Relaxed structures: MnGa2SbO8

In MnGa2SbO8, one Ga atom in 4 was replaced by Si, Zn or In. All runs used one cell of 24 atoms, in which the atoms and the lattice relaxed.

MnGa2SbO8 (Cmmm), spin-polarized, relaxed in HISS:
{"group": "Cmmm", "cell": {"a": 6.323, "b": 6.394, "c": 5.945}, "sites": [["Ga", "4l", 0, 0.5, 0.2519], ["Mn", "2a", 0, 0, 0], ["O", "4g", 0.2054, 0.5, 0], ["O", "4h", 0.195, 0.5, 0.5], ["O", "8n", 0, 0.1921, 0.239], ["Sb", "2d", 0, 0, 0.5]]}

Si substituting for Ga in MnGa2SbO8 (Cmmm), 1 in 4, spin-polarized, relaxed in r2SCAN:
24
Lattice="6.2757 0 0 0 -6.4008 0 -3.1379 3.2004 -5.9112" pbc="T T T"
Mn 3.138 -3.2 -5.878
O -1.2 -3.2 -5.774
O 1.2 -3.2 -5.774
Si 0 -3.2 -4.481
O 3.138 -1.944 -4.502
O 0 -1.305 -4.483
O 0 1.305 -4.483
O 3.138 1.944 -4.502
Ga 3.138 0 -4.449
O -1.153 -3.2 -3.098
O 1.153 -3.2 -3.098
Sb 3.138 -3.2 -2.989
Sb 0 0 -2.95
O 1.928 0 -2.933
O 4.348 0 -2.933
Ga 0 -3.2 -1.487
O 0 -5.157 -1.391
O 3.138 -4.423 -1.445
O 3.138 -1.978 -1.445
O 0 -1.243 -1.391
Ga 3.138 0 -1.404
O 1.302 -3.2 -0.016
Mn 3.138 -3.2 -0.015
O 4.974 -3.2 -0.016

Si substituting for Ga in MnGa2SbO8 (Cmmm), 1 in 4, spin-polarized, relaxed in PBEsol:
24
Lattice="6.2686 0 0 0 -6.4136 0 -3.1343 3.2068 -5.9184" pbc="T T T"
Mn 3.134 -3.207 -5.885
O -1.206 -3.207 -5.782
O 1.206 -3.207 -5.782
Si 0 -3.207 -4.489
O 3.134 -1.954 -4.522
O 0 -1.307 -4.505
Ga 3.134 0 -4.473
O 0 1.307 -4.505
O 3.134 1.954 -4.522
O -1.144 -3.207 -3.099
O 1.144 -3.207 -3.099
Sb 3.134 -3.207 -2.99
Sb 0 0 -2.955
O 1.935 0 -2.94
O 4.334 0 -2.94
Ga 0 -3.207 -1.472
O 0 -5.175 -1.376
O 3.134 -4.43 -1.431
O 3.134 -1.984 -1.431
O 0 -1.239 -1.376
Ga 3.134 0 -1.403
O 1.311 -3.207 -0.016
Mn 3.134 -3.207 -0.011
O 4.958 -3.207 -0.016

Si substituting for Ga in MnGa2SbO8 (Cmmm), 1 in 4, spin-polarized, relaxed in r2SCAN+rVV10:
24
Lattice="6.2595 0 0 0 -6.3773 0 -3.1297 3.1887 -5.9055" pbc="T T T"
Mn 3.13 -3.189 -5.873
O -1.199 -3.189 -5.769
O 1.199 -3.189 -5.769
Si 0 -3.189 -4.476
O 3.13 -1.935 -4.498
O 0 -1.303 -4.479
O 0 1.303 -4.479
O 3.13 1.935 -4.498
Ga 3.13 0 -4.446
O -1.15 -3.189 -3.094
O 1.15 -3.189 -3.094
Sb 3.13 -3.189 -2.986
Sb 0 0 -2.947
O 1.923 0 -2.931
O 4.336 0 -2.931
Ga 0 -3.189 -1.484
O 0 -5.136 -1.389
O 3.13 -4.409 -1.442
O 3.13 -1.968 -1.442
O 0 -1.241 -1.389
Ga 3.13 0 -1.403
O 1.299 -3.189 -0.016
Mn 3.13 -3.189 -0.014
O 4.96 -3.189 -0.016

Si substituting for Ga in MnGa2SbO8 (Cmmm), 1 in 4, spin-polarized, relaxed in HISS:
24
Lattice="6.242 0 0 0 -6.3462 0 -3.121 3.1731 -5.8696" pbc="T T T"
Mn 3.121 -3.173 -5.836
O -1.199 -3.173 -5.734
O 1.199 -3.173 -5.734
Si 0 -3.173 -4.463
O 3.121 -1.928 -4.465
O 3.121 1.928 -4.465
O 0 -1.279 -4.447
Ga 3.121 0 -4.378
O 0 1.279 -4.447
O -1.155 -3.173 -3.086
O 1.155 -3.173 -3.086
Sb 3.121 -3.173 -2.973
Sb 0 0 -2.925
O 1.908 0 -2.901
O 4.334 0 -2.901
Ga 0 -3.173 -1.514
O 0 -5.111 -1.387
O 3.121 -4.373 -1.437
O 3.121 -1.974 -1.437
O 0 -1.235 -1.387
Ga 3.121 0 -1.384
O 1.296 -3.173 -0.017
Mn 3.121 -3.173 -0.014
O 4.946 -3.173 -0.017

Zn substituting for Ga in MnGa2SbO8 (Cmmm), 1 in 4, spin-polarized, relaxed in r2SCAN:
24
Lattice="6.3383 0 0 0 -6.5027 0 -3.1691 3.2513 -5.9872" pbc="T T T"
Mn 3.169 -3.251 -5.978
O -1.866 0 -5.984
Mn 0 0 -5.967
O 1.866 0 -5.984
O 3.169 -2.003 -4.561
O 0 -1.223 -4.571
O 0 1.223 -4.571
O 3.169 2.003 -4.561
Zn 0 -3.251 -4.51
Ga 3.169 0 -4.506
O -1.238 -3.251 -2.956
O 1.238 -3.251 -2.956
Sb 3.169 -3.251 -2.983
Sb 0 0 -2.991
O 1.949 0 -2.998
O 4.39 0 -2.998
Ga 0 -3.251 -1.479
Ga 3.169 0 -1.501
O 0 -5.249 -1.427
O 3.169 -4.512 -1.413
O 3.169 -1.991 -1.413
O 0 -1.254 -1.427
O 1.829 0 -0.049
O 4.509 0 -0.049

Zn substituting for Ga in MnGa2SbO8 (Cmmm), 1 in 4, spin-polarized, relaxed in PBEsol:
24
Lattice="6.2985 0 0 0 -6.5181 0 -3.1493 3.259 -5.9957" pbc="T T T"
Mn 3.149 -3.259 -5.973
O -1.839 0 -5.995
Mn 0 0 -5.959
O 1.839 0 -5.995
O 3.149 -2.019 -4.584
O 0 -1.219 -4.599
O 0 1.219 -4.599
O 3.149 2.019 -4.584
Zn 0 -3.259 -4.537
Ga 3.149 0 -4.541
O -1.223 -3.259 -2.967
O 1.223 -3.259 -2.967
Sb 3.149 -3.259 -2.965
Sb 0 0 -2.981
O 1.949 0 -3.012
O 4.349 0 -3.012
Ga 0 -3.259 -1.472
Ga 3.149 0 -1.484
O 0 -5.261 -1.42
O 3.149 -4.52 -1.38
O 3.149 -1.998 -1.38
O 0 -1.257 -1.42
O 1.78 0 -0.059
O 4.519 0 -0.059

Zn substituting for Ga in MnGa2SbO8 (Cmmm), 1 in 4, spin-polarized, relaxed in r2SCAN+rVV10:
24
Lattice="6.3195 0 0 0 -6.4734 0 -3.1597 3.2367 -5.9812" pbc="T T T"
Mn 3.16 -3.237 -5.971
O -1.858 0 -5.979
Mn 0 0 -5.963
O 1.858 0 -5.979
O 3.16 -1.991 -4.557
O 0 -1.222 -4.566
O 0 1.222 -4.566
O 3.16 1.991 -4.557
Zn 0 -3.237 -4.508
Ga 3.16 0 -4.504
O -1.233 -3.237 -2.954
O 1.233 -3.237 -2.954
Sb 3.16 -3.237 -2.98
Sb 0 0 -2.987
O 1.943 0 -2.995
O 4.376 0 -2.995
Ga 0 -3.237 -1.477
Ga 3.16 0 -1.497
O 0 -5.222 -1.424
O 3.16 -4.494 -1.411
O 3.16 -1.979 -1.411
O 0 -1.251 -1.424
O 1.822 0 -0.048
O 4.497 0 -0.048

In substituting for Ga in MnGa2SbO8 (Cmmm), 1 in 4, spin-polarized, relaxed in r2SCAN:
24
Lattice="6.3833 0 0 0 -6.5743 0 -3.1917 3.2872 -6.0508" pbc="T T T"
O -1.886 0 -6.028
Mn 0 0 -6.047
O 1.886 0 -6.028
In 0 -3.287 -4.568
O 3.192 -2.047 -4.6
O 0 -1.199 -4.605
Ga 3.192 0 -4.553
O 0 1.199 -4.605
O 3.192 2.047 -4.6
Sb 3.192 -3.287 -2.995
Sb 0 0 -3.014
O 1.96 0 -3.048
O 4.423 0 -3.048
O -1.268 -3.287 -2.901
O 1.268 -3.287 -2.901
Ga 3.192 0 -1.565
O 0 -5.31 -1.461
O 0 -1.265 -1.461
O 3.192 -4.557 -1.418
Ga 0 -3.287 -1.44
O 3.192 -2.017 -1.418
O 1.822 0 -0.138
O 4.562 0 -0.138
Mn 0 0 -0.03

In substituting for Ga in MnGa2SbO8 (Cmmm), 1 in 4, spin-polarized, relaxed in PBEsol:
24
Lattice="6.3572 0 0 0 -6.5968 0 -3.1786 3.2984 -6.0488" pbc="T T T"
O -1.865 0 -6.026
O 1.865 0 -6.026
In 0 -3.298 -4.579
O 3.179 -2.063 -4.619
O 0 -1.198 -4.622
Ga 3.179 0 -4.572
O 0 1.198 -4.622
O 3.179 2.063 -4.619
Sb 3.179 -3.298 -3.001
Sb 0 0 -3.01
O 1.964 0 -3.046
O 4.393 0 -3.046
O -1.25 -3.298 -2.901
O 1.25 -3.298 -2.901
Ga 3.179 0 -1.543
O 0 -5.334 -1.446
O 3.179 -4.56 -1.399
Ga 0 -3.298 -1.417
O 3.179 -2.037 -1.399
O 0 -1.263 -1.446
O 1.804 0 -0.131
O 4.554 0 -0.131
Mn 3.179 -3.298 -0.003
Mn 0 0 -0.032

In substituting for Ga in MnGa2SbO8 (Cmmm), 1 in 4, spin-polarized, relaxed in r2SCAN+rVV10:
24
Lattice="6.3657 0 0 0 -6.5476 0 -3.1829 3.2738 -6.0438" pbc="T T T"
O -1.879 0 -6.021
Mn 0 0 -6.041
O 1.879 0 -6.021
In 0 -3.274 -4.564
O 3.183 -2.036 -4.596
O 0 -1.195 -4.601
O 0 1.195 -4.601
O 3.183 2.036 -4.596
Ga 3.183 0 -4.549
Sb 3.183 -3.274 -2.993
Sb 0 0 -3.009
O 1.955 0 -3.044
O 4.411 0 -3.044
O -1.264 -3.274 -2.898
O 1.264 -3.274 -2.898
Ga 3.183 0 -1.562
O 0 -5.285 -1.458
O 0 -1.263 -1.458
O 3.183 -4.542 -1.416
Ga 0 -3.274 -1.436
O 3.183 -2.006 -1.416
O 1.816 0 -0.138
O 4.55 0 -0.138
Mn 0 0 -0.029

In substituting for Ga in MnGa2SbO8 (Cmmm), 1 in 4, spin-polarized, relaxed in HISS (doubtful: the cells may differ in a second way, such as a distortion that only some of them made, so their differences needn't come from the stated change):
24
Lattice="6.415 0 0 0 -6.4968 0 -3.2075 3.2484 -6.0167" pbc="T T T"
O -1.895 0 -5.996
Mn 0 0 -6.011
O 1.895 0 -5.996
O 3.207 -2.052 -4.565
O 0 -1.202 -4.574
Ga 3.207 0 -4.607
O 0 1.202 -4.574
O 3.207 2.052 -4.565
In 0 -3.248 -4.417
O 1.947 0 -3.077
O 4.468 0 -3.077
Sb 3.207 -3.248 -2.952
Sb 0 0 -3.012
O -1.297 -3.248 -2.843
O 1.297 -3.248 -2.843
Ga 3.207 0 -1.704
O 0 -5.282 -1.449
O 3.207 -4.54 -1.42
Ga 0 -3.248 -1.365
O 3.207 -1.957 -1.42
O 0 -1.215 -1.449
O 1.866 0 -0.134
O 4.549 0 -0.134
Mn 0 0 -0.016
